Relaxed structures: W4Cr

Films of W4Cr with (0001) faces were cut to different thicknesses. Each has the bulk's composition, and bare surfaces. Indices refer to the conventional cell of the ordered crystal (R-3m). On the cubic axes of the simpler crystal in which Cr and W aren't told apart, (0001) is of the type {111}. The in-plane lattice was held at the bulk's, and all atoms relaxed.

The (0001) surface of W4Cr (R-3m), 4.5 Å film, relaxed in PBE (VASP):
5
Lattice="4.4309 0 0 -2.2155 3.8373 0 0 0 16.6271" pbc="T T F"
W 0 0 6.695
W 0 2.558 7.504
Cr 2.215 1.279 8.314
W 0 0 9.123
W 0 2.558 9.932

The (0001) surface of W4Cr (R-3m), 9.0 Å film, relaxed in PBE (VASP):
10
Lattice="4.4309 0 0 -2.2155 3.8373 0 0 0 21.1431" pbc="T T F"
W 0 0 6.716
W 0 2.558 7.483
Cr 2.215 1.279 8.15
W 0 0 9.193
W 0 2.558 10.098
W 2.215 1.279 11.045
W 0 0 11.95
Cr 0 2.558 12.993
W 2.215 1.279 13.66
W 0 0 14.428

The (0001) surface of W4Cr (R-3m), 13.5 Å film, relaxed in PBE (VASP):
15
Lattice="4.4309 0 0 -2.2155 3.8373 0 0 0 25.6591" pbc="T T F"
W 0 0 6.707
W 0 2.558 7.486
Cr 2.215 1.279 8.186
W 0 0 9.186
W 0 2.558 10.119
W 2.215 1.279 11.006
W 0 0 11.952
Cr 0 2.558 12.83
W 2.215 1.279 13.707
W 0 0 14.653
W 0 2.558 15.54
W 2.215 1.279 16.473
Cr 0 0 17.473
W 0 2.558 18.173
W 2.215 1.279 18.952
